Fe3RuCo2Ni2 (Fmm2)

Fe3RuCo2Ni2 was derived from Ru2CoNi (Pmmm; itself made from NiFe by substitution) by replacing 75% of the Ru by Fe in an ordered pattern.

Method
PBEsol: plane-wave DFT (our DFT code), gave the structure
HSE06: hybrid DFT (our DFT code), at the PBEsol geometry
PET-OMat-S: machine-learned potential, relaxed for itself

Computing times, on virtual CPUs of a shared AMD EPYC server
Method | k-points | One run
PBEsol (our DFT code) | 9×9×9 | 3.4 min on 1 CPU
HSE06 (our DFT code) | 7×7×7 | 1.7 min on 12 CPUs
HISS (our DFT code) | 7×7×7 | 2.1 min on 12 CPUs
RPA@PBEsol (VASP) | n/a | not given
PET-OMat-S | n/a | under 1 s on 1 CPU
PBEsol+DMFT (w2dynamics) | 8×8×8 | not given
One run is the wall time to compute the 8-atom cell from scratch, at fixed geometry with those k-points, plus any analysis of its bands, orbitals and charges, which differs between methods. The RPA's time for a cell covers about twenty starts of its program, on the primitive cell and several k-meshes, which count as one run. DMFT's k-points and times are for primitive cells, which can have fewer atoms, and one run covers its bands and all the iterations of its loop.

HSE06 tends to make a metal's bands too wide and its moments too large, so a GGA is often nearer to measurement. The density of states is a broadened average over interpolated bands, and can be 20% or more from the value at the Fermi level itself. Bulk Fe3RuCo2Ni2 was computed with parallel spins. At its relaxed geometry under PBEsol, the lower of two antiparallel starts ends about 15 meV per magnetic atom higher, and no other order was tried.

Properties
Property | PBEsol | HSE06 | PET-OMat-S
Formation energy (eV/atom) | 0.051 | n/a | 0.052
Spin moment per atom (μB) | 1.21 | 1.93 | n/a
Volume per atom (Å³) | 10.93 | n/a | 11.40
Bulk modulus (GPa) | n/a | n/a | 109
Density of states within 0.4 eV of E_F (states/eV per atom) | 1.27 | 0.40 | n/a

It has no band gap in PBEsol, and the states at the Fermi level are mainly Fe d and Co d. It has none in HSE06 or HISS either. r2SCAN in our DFT code has no result, as it relaxes the crystal to another structure. Dynamical mean-field theory (PBEsol+DMFT in w2dynamics; U = 7.3 eV and J = 0.88 eV on Co d; U = 6.6 eV and J = 0.82 eV on Fe d; U = 8.5 eV and J = 0.93 eV on Ni d; U = 4.7 eV and J = 0.62 eV on Ru d) describes the paramagnet at 600 K. Such results depend on U and J. The paramagnet is a bad metal, in which d electrons of Fe scatter too strongly to form quasiparticles, so it has no mass enhancement. It has unscreened d moments of up to 1.9 μB.

Stability
At 0 K, PET-OMat-S finds no imaginary vibration in a supercell of 64 atoms. In PBEsol it is unstable against its elements. The RPA's numerical error is about 5 meV per atom in a crystal with a clear gap and 15 in one without (40 in a magnetic metal), or at times three times that, so it doesn't resolve smaller differences. Its formation energies count from magnetic elements whose own energies can be 0.1 to 0.2 eV per atom off. In RPA@PBEsol (VASP), at the PBEsol geometry and so with some strain energy, this crystal's formation energy from the elements is 0.075 eV/atom, and its energy of mixing from Ru2CoNi and Fe2CoNi in the Pmmm structure is 30.7 meV/atom.

Structure
The crystal is orthorhombic (Fmm2). Its primitive cell in fractional coordinates:
a, b, c = 4.317, 4.317, 5.568 Å; α, β, γ = 104.95°, 104.95°, 109.55°
Co 0.0008 0.5008 0.0016
Co 0.5008 0.0008 0.0016
Ni 0.2515 0.7515 0.5031
Ni 0.7515 0.2515 0.5031
Fe 0.3747 0.3747 0.7494
Fe 0.8768 0.8768 0.7535
Fe 0.1233 0.1233 0.2466
Ru 0.6206 0.6206 0.2412